Relaxed structures: Al6N5P

One point defect at a time was put into Al6N5P: Al vacancy (site 1 of 6); Li interstitial. The perfect cell has 36 atoms. Its lattice was held, and the atoms relaxed.

A neutral Al vacancy (site 1 of 6) in Al6N5P (P3m1), 36-atom cell, relaxed in PBEsol (VASP):
{"group": "P31m", "cell": {"a": 5.548, "c": 15.862}, "sites": [["Al", "1a", 0, 0, 0.1276], ["Al", "1a", 0, 0, 0.5384], ["Al", "2b", "1/3", "2/3", 0.1353], ["Al", "2b", "1/3", "2/3", 0.5202], ["Al", "2b", "1/3", "2/3", 0.8202], ["Al", "3c", 0, 0.6618, 0.9737], ["Al", "3c", 0, 0.6658, 0.6698], ["Al", "3c", 0, 0.671, 0.381], ["N", "1a", 0, 0, 0.0118], ["N", "1a", 0, 0, 0.4042], ["N", "1a", 0, 0, 0.6717], ["N", "2b", "1/3", "2/3", 0.0204], ["N", "2b", "1/3", "2/3", 0.3973], ["N", "2b", "1/3", "2/3", 0.6993], ["N", "3c", 0, 0.6037, 0.8618], ["N", "3c", 0, 0.6547, 0.5451], ["P", "3c", 0, 0.6765, 0.22]]}

A neutral Li interstitial in Al6N5P (P3m1), 36-atom cell, relaxed in PBEsol (VASP):
{"group": "P31m", "cell": {"a": 5.548, "c": 15.862}, "sites": [["Al", "1a", 0, 0, 0.1313], ["Al", "1a", 0, 0, 0.5159], ["Al", "1a", 0, 0, 0.8242], ["Al", "2b", "1/3", "2/3", 0.1295], ["Al", "2b", "1/3", "2/3", 0.5196], ["Al", "2b", "1/3", "2/3", 0.824], ["Al", "3c", 0, 0.6511, 0.3642], ["Al", "3c", 0, 0.667, 0.9771], ["Al", "3c", 0, 0.6678, 0.6712], ["Li", "1a", 0, 0, 0.2759], ["N", "1a", 0, 0, 0.0113], ["N", "1a", 0, 0, 0.395], ["N", "1a", 0, 0, 0.7048], ["N", "2b", "1/3", "2/3", 0.01], ["N", "2b", "1/3", "2/3", 0.4002], ["N", "2b", "1/3", "2/3", 0.7041], ["N", "3c", 0, 0.6667, 0.8574], ["N", "3c", 0, 0.6683, 0.5514], ["P", "3c", 0, 0.6525, 0.2118]]}
